Relaxed structures: CsRbAgBi

The crystal structure of CsRbAgBi was changed from P21/m to Amm2 or Ama2. The composition was held, and the atoms and the lattice relaxed within each structure's symmetry.

CsRbAgBi (P21/m), relaxed in MS0 (VASP):
{"group": "P2_1/m", "cell": {"a": 6.894, "b": 6.924, "c": 7.504, "beta": 107.78}, "sites": [["Ag", "2a", 0, 0, 0], ["Bi", "2e", 0.2308, 0.75, 0.2644], ["Cs", "2e", 0.4669, 0.75, 0.8355], ["Rb", "2e", 0.1837, 0.25, 0.4883]]}

CsRbAgBi (P21/m), relaxed in SCAN (VASP):
{"group": "P2_1/m", "cell": {"a": 6.73, "b": 6.835, "c": 7.585, "beta": 107.78}, "sites": [["Ag", "2a", 0, 0, 0], ["Bi", "2e", 0.2285, 0.75, 0.2701], ["Cs", "2e", 0.4613, 0.75, 0.8385], ["Rb", "2e", 0.1873, 0.25, 0.4825]]}

CsRbAgBi (P21/m), relaxed in optB88-vdW (SIESTA):
{"group": "P2_1/m", "cell": {"a": 6.791, "b": 6.712, "c": 7.46, "beta": 105.94}, "sites": [["Ag", "2a", 0, 0, 0], ["Bi", "2e", 0.2488, 0.75, 0.2787], ["Cs", "2e", 0.4612, 0.75, 0.8352], ["Rb", "2e", 0.18, 0.25, 0.4955]]}

CsRbAgBi (Amm2), relaxed in PBEsol (VASP):
{"group": "Amm2", "cell": {"a": 6.716, "b": 11.391, "c": 8.459}, "sites": [["Ag", "4c", 0.2419, 0, 0.6529], ["Bi", "2a", 0, 0, 0.3901], ["Bi", "2b", 0.5, 0, 0.906], ["Cs", "4d", 0, 0.1704, 0.9966], ["Rb", "4e", 0.5, 0.1679, 0.3171]]}

CsRbAgBi (Amm2), relaxed in r2SCAN (VASP):
{"group": "Amm2", "cell": {"a": 6.849, "b": 11.543, "c": 8.581}, "sites": [["Ag", "4c", 0.2452, 0, 0.6521], ["Bi", "2a", 0, 0, 0.3942], ["Bi", "2b", 0.5, 0, 0.9041], ["Cs", "4d", 0, 0.1698, 0.9966], ["Rb", "4e", 0.5, 0.1668, 0.3168]]}

CsRbAgBi (Amm2), relaxed in SCAN (VASP):
{"group": "Amm2", "cell": {"a": 6.969, "b": 11.545, "c": 8.362}, "sites": [["Ag", "4c", 0.2561, 0, 0.6504], ["Bi", "2a", 0, 0, 0.3997], ["Bi", "2b", 0.5, 0, 0.909], ["Cs", "4d", 0, 0.1684, 0.9885], ["Rb", "4e", 0.5, 0.1667, 0.3214]]}

CsRbAgBi (Amm2), relaxed in optB88-vdW (SIESTA):
{"group": "Amm2", "cell": {"a": 6.755, "b": 11.333, "c": 8.598}, "sites": [["Ag", "4c", 0.2482, 0, 0.6525], ["Bi", "2a", 0, 0, 0.3854], ["Bi", "2b", 0.5, 0, 0.9173], ["Cs", "4d", 0, 0.1731, 0.9977], ["Rb", "4e", 0.5, 0.1717, 0.3132]]}

CsRbAgBi (Ama2), relaxed in PBEsol (VASP):
{"group": "Ama2", "cell": {"a": 6.727, "b": 8.44, "c": 11.375}, "sites": [["Ag", "4a", 0, 0, 0.3253], ["Bi", "4b", 0.25, 0.242, 0.834], ["Cs", "4b", 0.25, 0.341, 0.5011], ["Rb", "4b", 0.25, 0.3396, 0.163]]}

CsRbAgBi (Ama2), relaxed in r2SCAN (VASP):
{"group": "Ama2", "cell": {"a": 6.871, "b": 8.56, "c": 11.522}, "sites": [["Ag", "4a", 0, 0, 0.325], ["Bi", "4b", 0.25, 0.2452, 0.8338], ["Cs", "4b", 0.25, 0.3405, 0.5003], ["Rb", "4b", 0.25, 0.3395, 0.1643]]}

CsRbAgBi (Ama2), relaxed in MS0 (VASP):
{"group": "Ama2", "cell": {"a": 7.007, "b": 8.456, "c": 11.578}, "sites": [["Ag", "4a", 0, 0, 0.3255], ["Bi", "4b", 0.25, 0.2503, 0.8337], ["Cs", "4b", 0.25, 0.3388, 0.4999], ["Rb", "4b", 0.25, 0.338, 0.1643]]}

CsRbAgBi (Ama2), relaxed in SCAN (VASP):
{"group": "Ama2", "cell": {"a": 6.892, "b": 8.445, "c": 11.49}, "sites": [["Ag", "4a", 0, 0, 0.3246], ["Bi", "4b", 0.25, 0.2464, 0.8339], ["Cs", "4b", 0.25, 0.3412, 0.5002], ["Rb", "4b", 0.25, 0.3377, 0.1646]]}

CsRbAgBi (Ama2), relaxed in optB88-vdW (SIESTA):
{"group": "Ama2", "cell": {"a": 6.762, "b": 8.587, "c": 11.322}, "sites": [["Ag", "4a", 0, 0, 0.3253], ["Bi", "4b", 0.25, 0.2341, 0.8342], ["Cs", "4b", 0.25, 0.3414, 0.5041], ["Rb", "4b", 0.25, 0.3422, 0.1598]]}
